Crystal record: Zn5NiSe8 (F-43m)

Zn5NiSe8 was built from Co5NiSe8 (F-43m) by replacing Co by Zn.

Method
VASP relaxed the cell in r2SCAN, with PBE PAW potentials (Ni, Zn, Se), a 450 eV cutoff, Gaussian smearing of 0.1 eV. A copy was also relaxed with PBEsol (VASP) and the machine-learned potential MACE-MPA-0.

Computing times, on virtual CPUs of a shared Intel Xeon server
Method | k-points | One run
r2SCAN (VASP) | 6×6×6 | not given
r2SCAN (GPAW) | 6×6×6 | 14 min on 8 CPUs
PBEsol (VASP) | 6×6×6 | not given
MACE-MPA-0 | n/a | under 1 s on 1 CPU
PBEsol+DMFT (w2dynamics) | 6×6×6 | not given
One run is the wall time to compute the 14-atom cell from scratch, at fixed geometry with those k-points, plus any analysis of its bands, orbitals and charges, which differs between methods. DMFT's k-points and times are for primitive cells, which can have fewer atoms, and one run covers its bands and all the iterations of its loop.

The properties listed below are for a state with no moment on Ni. The density of states is a broadened average over interpolated bands, and can be 20% or more from the value at the Fermi level itself.

Structure
The crystal is cubic (F-43m). Its primitive cell in fractional coordinates:
a, b, c = 7.439, 7.439, 7.439 Å; α, β, γ = 60°, 60°, 60°
Zn 0.75 0.75 0.75
Zn 0.3762 0.8714 0.3762
Zn 0.3762 0.3762 0.8714
Zn 0.3762 0.3762 0.3762
Zn 0.8714 0.3762 0.3762
Ni 0 0 0
Se 0.6186 0.1442 0.6186
Se 0.6186 0.6186 0.1442
Se 0.6186 0.6186 0.6186
Se 0.1442 0.6186 0.6186
Se 0.1261 0.6216 0.1261
Se 0.1261 0.1261 0.6216
Se 0.1261 0.1261 0.1261
Se 0.6216 0.1261 0.1261

Stability
At 0 K, MACE-MPA-0 finds no imaginary vibration at the zone centre.

Properties
Property | r2SCAN | PBEsol | MACE-MPA-0
Formation energy (eV/atom) | −0.336 | −0.250 | −0.290
Volume per atom (Å³) | 20.79 | 20.30 | 21.68
Bulk modulus (GPa) | n/a | n/a | 61
Density of states within 0.4 eV of E_F (states/eV per atom) | 0.71 | 0.69 | n/a

It has no band gap in r2SCAN, and the states at the Fermi level are mainly Se p. Dynamical mean-field theory (PBEsol+DMFT in w2dynamics; U = 8.5 eV and J = 0.93 eV on Ni d; a static U of 3 eV on Se p) describes the paramagnet at 600 K. Such results depend on U and J, and some true Mott insulators stay metals. The paramagnet is a Fermi liquid. It has a mass enhancement of 1.1 and no large unscreened d moment.